Tetragonal Al4Bi2SeS from first principles

This crystal was built from In2BiSe (I41/amd) by replacing 50% of the Se by S in an ordered pattern, then replacing In by Al.

We optimised the atoms and lattice with plane-wave r2SCAN in our DFT code, keeping the symmetry. For comparison we relaxed it with PBEsol (GPAW), the machine-learned potential SevenNet-0 and r2SCAN+D3(BJ) (our DFT code).

Computing times, on virtual CPUs of a shared AMD EPYC server
Method | k-points | One run
r2SCAN (our DFT code) | 7×7×7 | 64 s on 1 CPU
r2SCAN (VASP) | 7×7×7 | not given
PBEsol (GPAW) | 7×7×7 | not given
OFR2 (VASP) | 7×7×7 | not given
r2SCAN+D3(BJ) (our DFT code) | 7×7×7 | 34 s on 1 CPU
HSE06 (our DFT code) | 6×6×6 | 71 s on 4 CPUs
SevenNet-0 | n/a | under 1 s on 1 CPU
One run is the wall time to compute the 8-atom cell from scratch, at fixed geometry with those k-points, plus any analysis of its bands, orbitals and charges, which differs between methods.

A machine-learned potential finds that this structure, once disturbed, distorts and gains at least 44 meV per atom. The formation energy's elemental references include the S8 molecule. The density of states is a broadened average over interpolated bands, and can be 20% or more from the value at the Fermi level itself.

Method | Formation energy (eV/atom) | Volume per atom (Å³) | Density of states at E_F (states/eV per atom)
r2SCAN | −0.157 | 22.39 | 0.27
PBEsol | −0.181 | 21.91 | 0.28
SevenNet-0 | −0.109 | 22.73 | n/a
r2SCAN+D3(BJ) | −0.172 | 21.94 | 0.27

It has no band gap in r2SCAN. It has none in HSE06 either.

At 0 K, SevenNet-0 finds it unstable, with imaginary vibration at the zone centre (down to 216i cm⁻¹).

The crystal is tetragonal (I-4m2). Its primitive cell in POSCAR format:
Al4Bi2SeS
1.0
2.8418 2.8418 5.5446
2.8418 -2.8418 5.5446
5.6836 0 0
Se S Al Bi
1 1 4 2
Direct
0 0 0
0.75 0.75 0.75
0.7633 0.7633 0.2367
0.9754 0.9754 0.5246
0.5246 0.5246 0.9754
0.2367 0.2367 0.7633
0.25 0.25 0.25
0.5 0.5 0.5